K2RbAg3O6 (P2/m)

This crystal was built from RbAgO2 (Pmmm) by replacing 66.7% of the Rb by K in an ordered pattern.

How was it computed?
The geometry is from r2SCAN (VASP, 520 eV cutoff) under symmetry constraints. Single-point runs followed with the hybrid HSE06 (Quantum ESPRESSO). Values from PBEsol (VASP) follow a separate relaxation.

Computing times, on virtual CPUs of a shared Intel Xeon server
Method | k-points | One run
r2SCAN (VASP) | 6×5×4 | not given
PBEsol (VASP) | 6×5×4 | not given
r2SCAN-L (VASP) | 6×5×4 | not given
HSE06 (Quantum ESPRESSO) | 3×3×2 | 11 min on 16 CPUs
DD-r2SCANH (VASP) | 3×3×2 | not given
RPA@r2SCAN (VASP) | n/a | not given
One run is the wall time to compute the 12-atom cell from scratch, at fixed geometry with those k-points, plus any analysis of its bands, orbitals and charges, which differs between methods. One run of DD-r2SCANH (VASP) leaves out the run for its permittivity. The RPA's time for a cell covers about twenty starts of its program, on the primitive cell and several k-meshes, which count as one run.

The HSE06 k-mesh misses a band edge, which was reached by a step of 0.31 eV along the r2SCAN bands. A review of the runs doubts the band gap from HSE06 (Quantum ESPRESSO) and DD-r2SCANH (VASP), as the step to a band edge, which was taken from another method's bands, may not hold here.

Where are the atoms?
Monoclinic, P2/m (No. 10), with a = 4.740 Å, b = 5.925 Å, c = 7.018 Å, β = 98.3°
O 4o (0.326, 0.274, 0.661), 2i (0, 0.276, 0)
K 2m (0.167, 0, 0.337)
Rb 1d (1/2, 0, 0)
Ag 1h (1/2, 1/2, 1/2), 2n (0.163, 1/2, 0.830)

What is known of its stability?
At 0 K, PBEsol finds no imaginary vibration at the zone centre, though the machine-learned potential SevenNet-l3i5 finds it unstable, with imaginary vibration in a supercell of 48 atoms (down to 35i cm⁻¹). The RPA's numerical error is about 5 meV per atom in a crystal with a clear gap and 15 in one without, or at times three times that, so it doesn't resolve smaller differences. In RPA@r2SCAN (VASP), at the r2SCAN geometry, this crystal's formation energy from the elements is −0.739 eV/atom, and its energy of mixing from RbAgO2 and KAgO2 in the Pmmm structure is 3.5 meV/atom.

What does the calculation predict?
Band gap (eV): r2SCAN gives 0.97, HSE06 gives 2.17, PBEsol gives 0.67
Formation energy (eV/atom): r2SCAN gives −0.807, PBEsol gives −0.742
Volume per atom (Å³): r2SCAN gives 16.25, PBEsol gives 16.09
Bulk modulus (GPa): r2SCAN gives 53, PBEsol gives 50

In r2SCAN the gap is indirect; the valence edge is mainly O p and Ag d; the conduction edge is mainly Ag d and O p. The machine-learned potential SevenNet-l3i5 disagrees on the volume per atom, giving 17.68 Å³. The hybrid DD-r2SCANH in the program VASP disagrees on the band gap, giving 2.74 eV.